Crystal record: PdIrAl4 (Cmmm)

PdIrAl4 was modelled from PtCuAl4 (Cmmm; itself made from Al2Cu by substitution) by replacing Pt by Rh, then replacing Cu by Ir, then replacing Rh by Pd.

Structure relaxed by PBEsol in the program VASP. Relaxed separately: the machine-learned potential PET-OMat-S.

Computing times, on virtual CPUs of a shared server
Method | k-points | One run
PBEsol (VASP) | 8×8×9 | 76 s on 1 CPU
r2SCAN+rVV10 (VASP) | 8×8×9 | 4.3 min on 4 CPUs
PET-OMat-S | n/a | 1.4 s on 1 CPU
One run is the wall time to compute the 6-atom cell from scratch, at fixed geometry with those k-points, plus any analysis of its bands, orbitals and charges, which differs between methods.

A machine-learned potential finds that this structure, once disturbed, distorts and gains at least 13 meV per atom. The density of states is a broadened average over interpolated bands, and can be 20% or more from the value at the Fermi level itself.

Formation energy (eV/atom): PBEsol gives −0.558, PET-OMat-S gives −0.571
Volume per atom (Å³): PBEsol gives 17.06, PET-OMat-S gives 17.46
Density of states at E_F (states/eV per atom): PBEsol gives 0.38
Highest phonon at Γ (cm⁻¹): PBEsol gives 366, PET-OMat-S gives 353

It has no band gap in PBEsol.

At 0 K, PBEsol finds it unstable, with imaginary vibration at the zone centre (down to 124i cm⁻¹).

data_PdIrAl4
_symmetry_space_group_name_H-M 'Cmmm'
_symmetry_Int_Tables_number 65
_cell_length_a 5.552
_cell_length_b 8.587
_cell_length_c 4.295
_cell_angle_alpha 90
_cell_angle_beta 90
_cell_angle_gamma 90
loop_
_atom_site_label
_atom_site_fract_x
_atom_site_fract_y
_atom_site_fract_z
Al1 0.2554 0 0.5
Al2 0.25 0.25 0
Ir1 0 0.5 0
Pd1 0 0 0